Co2NiPt2CuAl6 (Pmm2)

This crystal was derived from Co2Ni3CuAl6 (Pmm2; itself made from NiAl by substitution) by replacing 66.7% of the Ni by Pt in an ordered pattern.

How was it computed?
VASP relaxed the cell in PBEsol, with PBE PAW potentials (Al, Co, Ni, Cu, Pt), a 500 eV cutoff, Gaussian smearing of 0.1 eV. That geometry also served for r2SCAN (VASP). A copy was also relaxed with the machine-learned potential PET-OMat-S.

Computing times, on virtual CPUs of a shared server
Method | k-points | One run
PBEsol (VASP) | 12×8×3 | 3.7 min on 8 CPUs
r2SCAN (VASP) | 12×8×3 | 10 min on 12 CPUs
PET-OMat-S | n/a | under 1 s on 1 CPU
One run is the wall time to compute the 12-atom cell from scratch, at fixed geometry with those k-points, plus any analysis of its bands, orbitals and charges, which differs between methods.

The density of states is a broadened average over interpolated bands, and can be 20% or more from the value at the Fermi level itself. The spins were started parallel, and another order may lie lower.

What does the calculation predict?
Property | PBEsol | PET-OMat-S | r2SCAN
Formation energy (eV/atom) | −0.672 | −0.657 | n/a
Spin moment per atom (μB) | 0.10 | n/a | 0.15
Volume per atom (Å³) | 12.70 | 13.07 | n/a
Bulk modulus (GPa) | n/a | 161 | n/a
Density of states within 0.4 eV of E_F (states/eV per atom) | 0.36 | n/a | 0.25

It has no band gap in PBEsol. The force field EAM has no result, as it relaxes the crystal to another structure.

What is known of its stability?
At 0 K, PET-OMat-S finds no imaginary vibration in a supercell of 48 atoms. Its PBEsol energy of mixing from Co2Ni3CuAl6 and Co2Pt3CuAl6 in the Pmm2 structure is +3 meV/atom.

Where are the atoms?
The crystal is orthorhombic (Pmm2). Its primitive cell in POSCAR format:
Co2NiPt2CuAl6
1.0
2.9853 0 0
0 4.1292 0
0 0 12.3598
Al Co Pt Ni Cu
6 2 2 1 1
Direct
0.5 0.5 0.0099
0.5 0 0.158
0.5 0.5 0.3285
0.5 0 0.5037
0.5 0.5 0.6562
0.5 0 0.8447
0 0 0.0012
0 0.5 0.1685
0 0 0.3321
0 0.5 0.8317
0 0.5 0.4936
0 0 0.6719